Computed properties of Sb2Te3 (R-3c)

Sb2Te3 was built from Sb2Se3 (R-3c) by replacing Se by Te.

We optimised the atoms and lattice with plane-wave r2SCAN in VASP, keeping the symmetry. For comparison we relaxed it with PBEsol (VASP) and the machine-learned potential PET-OMAD-S.

Computing times, on virtual CPUs of a shared Intel Xeon server
Method | k-points | One run
r2SCAN (VASP) | 4×4×4 | not given
r2SCAN (GPAW) | 4×4×4 | 2.3 min on 8 CPUs
PBEsol (VASP) | 4×4×4 | not given
r2SCAN+rVV10 (VASP) | 4×4×4 | not given
MVS (VASP) | 4×4×4 | not given
PET-OMAD-S | n/a | under 1 s on 1 CPU
One run is the wall time to compute the 10-atom cell from scratch, at fixed geometry with those k-points, plus any analysis of its bands, orbitals and charges, which differs between methods.

Trigonal, R-3c (No. 167, hexagonal axes), with a = 7.671 Å, c = 21.356 Å
Te 18e (0, 0.3070, 1/4)
Sb 12c (0, 0, 0.1614)

Sb has 6 Te at 3.02 to 3.14 Å.

Property | r2SCAN | PBEsol | PET-OMAD-S
Formation energy (eV/atom) | −0.021 | 0.003 | −0.002
Volume per atom (Å³) | 36.27 | 34.89 | 34.89
Highest TO phonon at Γ (cm⁻¹) | n/a | 151 | 150

It has no band gap in r2SCAN.

A sample of this composition has been made, with a cell that fits R-3m (Das et al., 2016).

At 0 K, PBEsol finds it unstable against strain.